Relaxed structures: Ta4NbN5

Biaxial strain was applied to Ta4NbN5 in the (001) plane. Positive strain is tensile. Indices refer to the conventional cell of the ordered crystal (Amm2). On the hexagonal axes of the simpler crystal in which Nb and Ta aren't told apart, (001) is of the type {10-10}. The atoms and the rest of the lattice relaxed, so that the only stress is the imposed one.

Ta4NbN5 (Amm2), relaxed in PBE (VASP):
{"group": "Amm2", "cell": {"a": 2.896, "b": 2.954, "c": 25.584}, "sites": [["N", "2a", 0, 0, 0.0673], ["N", "2a", 0, 0, 0.2667], ["N", "2a", 0, 0, 0.4659], ["N", "2a", 0, 0, 0.6667], ["N", "2a", 0, 0, 0.8667], ["Nb", "2b", 0.5, 0, 0.9997], ["Ta", "2b", 0.5, 0, 0.2001], ["Ta", "2b", 0.5, 0, 0.4001], ["Ta", "2b", 0.5, 0, 0.6], ["Ta", "2b", 0.5, 0, 0.8]]}

Ta4NbN5 (Amm2), relaxed in LAK (VASP):
{"group": "Amm2", "cell": {"a": 2.919, "b": 2.967, "c": 25.718}, "sites": [["N", "2a", 0, 0, 0.0685], ["N", "2a", 0, 0, 0.2667], ["N", "2a", 0, 0, 0.4646], ["N", "2a", 0, 0, 0.6671], ["N", "2a", 0, 0, 0.8664], ["Nb", "2b", 0.5, 0, 0.9995], ["Ta", "2b", 0.5, 0, 0.2003], ["Ta", "2b", 0.5, 0, 0.3998], ["Ta", "2b", 0.5, 0, 0.6006], ["Ta", "2b", 0.5, 0, 0.7999]]}

Ta4NbN5 (Amm2), -1% biaxial strain in the (001) plane, relaxed in PBEsol (Quantum ESPRESSO):
{"group": "Amm2", "cell": {"a": 2.839, "b": 2.896, "c": 25.489}, "sites": [["N", "2a", 0, 0, 0.0673], ["N", "2a", 0, 0, 0.2666], ["N", "2a", 0, 0, 0.4658], ["N", "2a", 0, 0, 0.6667], ["N", "2a", 0, 0, 0.8666], ["Nb", "2b", 0.5, 0, 0.9998], ["Ta", "2b", 0.5, 0, 0.2001], ["Ta", "2b", 0.5, 0, 0.4002], ["Ta", "2b", 0.5, 0, 0.6001], ["Ta", "2b", 0.5, 0, 0.8001]]}

Ta4NbN5 (Amm2), -1% biaxial strain in the (001) plane, relaxed in PBE (VASP):
{"group": "Amm2", "cell": {"a": 2.867, "b": 2.924, "c": 25.727}, "sites": [["N", "2a", 0, 0, 0.0673], ["N", "2a", 0, 0, 0.2667], ["N", "2a", 0, 0, 0.4659], ["N", "2a", 0, 0, 0.6667], ["N", "2a", 0, 0, 0.8666], ["Nb", "2b", 0.5, 0, 0.9998], ["Ta", "2b", 0.5, 0, 0.2001], ["Ta", "2b", 0.5, 0, 0.4002], ["Ta", "2b", 0.5, 0, 0.6001], ["Ta", "2b", 0.5, 0, 0.8001]]}

Ta4NbN5 (Amm2), -2% biaxial strain in the (001) plane, relaxed in PBEsol (Quantum ESPRESSO):
{"group": "Amm2", "cell": {"a": 2.81, "b": 2.867, "c": 25.637}, "sites": [["N", "2a", 0, 0, 0.0672], ["N", "2a", 0, 0, 0.2666], ["N", "2a", 0, 0, 0.4657], ["N", "2a", 0, 0, 0.6666], ["N", "2a", 0, 0, 0.8665], ["Nb", "2b", 0.5, 0, 0.9999], ["Ta", "2b", 0.5, 0, 0.2002], ["Ta", "2b", 0.5, 0, 0.4002], ["Ta", "2b", 0.5, 0, 0.6002], ["Ta", "2b", 0.5, 0, 0.8002]]}

Ta4NbN5 (Amm2), -2% biaxial strain in the (001) plane, relaxed in PBE (VASP):
{"group": "Amm2", "cell": {"a": 2.838, "b": 2.895, "c": 25.869}, "sites": [["N", "2a", 0, 0, 0.0672], ["N", "2a", 0, 0, 0.2666], ["N", "2a", 0, 0, 0.4658], ["N", "2a", 0, 0, 0.6666], ["N", "2a", 0, 0, 0.8665], ["Nb", "2b", 0.5, 0, 0.9998], ["Ta", "2b", 0.5, 0, 0.2002], ["Ta", "2b", 0.5, 0, 0.4002], ["Ta", "2b", 0.5, 0, 0.6002], ["Ta", "2b", 0.5, 0, 0.8001]]}

Ta4NbN5 (Amm2), -3% biaxial strain in the (001) plane, relaxed in PBEsol (Quantum ESPRESSO):
{"group": "Amm2", "cell": {"a": 2.782, "b": 2.838, "c": 25.788}, "sites": [["N", "2a", 0, 0, 0.0671], ["N", "2a", 0, 0, 0.2664], ["N", "2a", 0, 0, 0.4656], ["N", "2a", 0, 0, 0.6665], ["N", "2a", 0, 0, 0.8664], ["Nb", "2b", 0.5, 0, 0], ["Ta", "2b", 0.5, 0, 0.2003], ["Ta", "2b", 0.5, 0, 0.4004], ["Ta", "2b", 0.5, 0, 0.6004], ["Ta", "2b", 0.5, 0, 0.8003]]}

Ta4NbN5 (Amm2), -3% biaxial strain in the (001) plane, relaxed in PBE (VASP):
{"group": "Amm2", "cell": {"a": 2.809, "b": 2.865, "c": 26.018}, "sites": [["N", "2a", 0, 0, 0.0671], ["N", "2a", 0, 0, 0.2665], ["N", "2a", 0, 0, 0.4657], ["N", "2a", 0, 0, 0.6665], ["N", "2a", 0, 0, 0.8664], ["Nb", "2b", 0.5, 0, 0.9999], ["Ta", "2b", 0.5, 0, 0.2003], ["Ta", "2b", 0.5, 0, 0.4004], ["Ta", "2b", 0.5, 0, 0.6003], ["Ta", "2b", 0.5, 0, 0.8002]]}

Ta4NbN5 (Amm2), -3% biaxial strain in the (001) plane, relaxed in LAK (VASP):
{"group": "Amm2", "cell": {"a": 2.831, "b": 2.878, "c": 26.116}, "sites": [["N", "2a", 0, 0, 0.0683], ["N", "2a", 0, 0, 0.2666], ["N", "2a", 0, 0, 0.4644], ["N", "2a", 0, 0, 0.667], ["N", "2a", 0, 0, 0.8662], ["Nb", "2b", 0.5, 0, 0.9997], ["Ta", "2b", 0.5, 0, 0.2005], ["Ta", "2b", 0.5, 0, 0.3999], ["Ta", "2b", 0.5, 0, 0.6008], ["Ta", "2b", 0.5, 0, 0.8]]}

Ta4NbN5 (Amm2), -3% biaxial strain in the (001) plane, other dimensions held, relaxed in PBEsol (Quantum ESPRESSO):
{"group": "Amm2", "cell": {"a": 2.782, "b": 2.838, "c": 25.342}, "sites": [["N", "2a", 0, 0, 0.0671], ["N", "2a", 0, 0, 0.2665], ["N", "2a", 0, 0, 0.4658], ["N", "2a", 0, 0, 0.6665], ["N", "2a", 0, 0, 0.8665], ["Nb", "2b", 0.5, 0, 0], ["Ta", "2b", 0.5, 0, 0.2002], ["Ta", "2b", 0.5, 0, 0.4003], ["Ta", "2b", 0.5, 0, 0.6002], ["Ta", "2b", 0.5, 0, 0.8002]]}

Ta4NbN5 (Amm2), -3% biaxial strain in the (001) plane, other dimensions held, relaxed in PBE (VASP):
{"group": "Amm2", "cell": {"a": 2.809, "b": 2.865, "c": 25.584}, "sites": [["N", "2a", 0, 0, 0.067], ["N", "2a", 0, 0, 0.2665], ["N", "2a", 0, 0, 0.4659], ["N", "2a", 0, 0, 0.6665], ["N", "2a", 0, 0, 0.8665], ["Nb", "2b", 0.5, 0, 0.9999], ["Ta", "2b", 0.5, 0, 0.2002], ["Ta", "2b", 0.5, 0, 0.4003], ["Ta", "2b", 0.5, 0, 0.6002], ["Ta", "2b", 0.5, 0, 0.8002]]}
